Crystal record: NdMn6SiGe5 (P-6m2)

This crystal was built from NdMn6Ge6 (P6/mmm) by replacing 16.7% of the Ge by Si in an ordered pattern.

PBE: plane-wave DFT (VASP), gave the structure
MACE-MPA-0: machine-learned potential, relaxed for itself

Computing times, on virtual CPUs of a shared Intel Xeon (Granite Rapids) server
Method | k-points | One run
PBE (VASP) | 7×7×4 | 12 min on 16 CPUs
MACE-MPA-0 | n/a | under 1 s on 1 CPU
One run is the wall time to compute the 13-atom cell from scratch, at fixed geometry with those k-points, plus any analysis of its bands, orbitals and charges, which differs between methods.

The density of states is a broadened average over interpolated bands, and can be 20% or more from the value at the Fermi level itself. The formation energy's elemental references include antiferromagnetic fcc Mn. PBE: Without U the 4f levels lie too near the Fermi level. The spins were started parallel, and another order may lie lower.

data_NdMn6SiGe5
_symmetry_space_group_name_H-M 'P-6m2'
_symmetry_Int_Tables_number 187
_cell_length_a 5.176
_cell_length_b 5.176
_cell_length_c 8.139
_cell_angle_alpha 90
_cell_angle_beta 90
_cell_angle_gamma 120
loop_
_atom_site_label
_atom_site_fract_x
_atom_site_fract_y
_atom_site_fract_z
Mn1 0.5017 0.0034 0.2488
Si1 0.6667 0.3333 0
Ge1 0.3333 0.6667 0
Ge2 0.6667 0.3333 0.5
Ge3 0.3333 0.6667 0.5
Ge4 0 0 0.3469
Nd1 0 0 0

Formation energy (eV/atom): PBE gives −0.305, MACE-MPA-0 gives −0.336
Spin moment per atom (μB): PBE gives 1.09
Volume per atom (Å³): PBE gives 14.52, MACE-MPA-0 gives 14.77
Bulk modulus (GPa): MACE-MPA-0 gives 110
Density of states within 0.4 eV of E_F (states/eV per atom): PBE gives 0.90

It has no band gap in PBE, and the states at the Fermi level are mainly Mn d and Nd f. PBE in our DFT code has no result, as it didn't converge within the allowed steps.

At 0 K, MACE-MPA-0 finds no imaginary vibration in a supercell of 52 atoms. Its PBE energy of mixing from NdMn6Ge6 and NdMn6Si6 in the P6/mmm structure is −6 meV/atom.